Relaxed structures: Mg4CdZnO6

A uniaxial stress strained Mg4CdZnO6 along [11-20]. Positive strain is tensile. The atoms and the rest of the lattice relaxed, so that the only stress is the imposed one.

Mg4CdZnO6 (P-3m1), -2% uniaxial strain along [11-20], relaxed in PBEsol (VASP):
{"group": "C2/m", "cell": {"a": 5.294, "b": 2.978, "c": 15.088, "beta": 90.26}, "sites": [["Cd", "2a", 0, 0, 0], ["Mg", "4i", 0.1622, 0.5, 0.8218], ["Mg", "4i", 0.1691, 0.5, 0.3389], ["O", "4i", 0.0034, 0, 0.2586], ["O", "4i", 0.1632, 0.5, 0.5829], ["O", "4i", 0.1699, 0.5, 0.1016], ["Zn", "2c", 0, 0, 0.5]]}

Mg4CdZnO6 (P-3m1), -1% uniaxial strain along [11-20], relaxed in PBEsol (VASP):
{"group": "C2/m", "cell": {"a": 5.278, "b": 3.008, "c": 15.055, "beta": 90.14}, "sites": [["Cd", "2a", 0, 0, 0], ["Mg", "4i", 0.1644, 0.5, 0.8218], ["Mg", "4i", 0.1679, 0.5, 0.3389], ["O", "4i", 0.0017, 0, 0.2586], ["O", "4i", 0.1649, 0.5, 0.5828], ["O", "4i", 0.1683, 0.5, 0.1015], ["Zn", "2c", 0, 0, 0.5]]}

Mg4CdZnO6 (P-3m1), +1% uniaxial strain along [11-20], relaxed in PBEsol (VASP):
{"group": "C2/m", "cell": {"a": 5.248, "b": 3.069, "c": 14.994, "beta": 90.17}, "sites": [["Cd", "2a", 0, 0, 0], ["Mg", "4i", 0.1654, 0.5, 0.661], ["Mg", "4i", 0.1688, 0.5, 0.178], ["O", "4i", 0.0017, 0, 0.2586], ["O", "4i", 0.1653, 0.5, 0.8987], ["O", "4i", 0.1686, 0.5, 0.4173], ["Zn", "2c", 0, 0, 0.5]]}

Mg4CdZnO6 (P-3m1), +2% uniaxial strain along [11-20], relaxed in PBEsol (VASP):
{"group": "C2/m", "cell": {"a": 5.234, "b": 3.099, "c": 14.966, "beta": 90.33}, "sites": [["Cd", "2a", 0, 0, 0], ["Mg", "4i", 0.1639, 0.5, 0.661], ["Mg", "4i", 0.1711, 0.5, 0.1779], ["O", "4i", 0.0035, 0, 0.2586], ["O", "4i", 0.1637, 0.5, 0.8988], ["O", "4i", 0.1706, 0.5, 0.4174], ["Zn", "2c", 0, 0, 0.5]]}

Mg4CdZnO6 (P-3m1), +2% uniaxial strain along [11-20], other dimensions held, relaxed in PBEsol (VASP):
{"group": "C2/m", "cell": {"a": 5.263, "b": 3.099, "c": 15.024, "beta": 90.0}, "sites": [["Cd", "2a", 0, 0, 0], ["Mg", "4i", 0.1647, 0.5, 0.661], ["Mg", "4i", 0.1706, 0.5, 0.1778], ["O", "4i", 0.0029, 0, 0.2585], ["O", "4i", 0.1635, 0.5, 0.899], ["O", "4i", 0.1692, 0.5, 0.4174], ["Zn", "2c", 0, 0, 0.5]]}
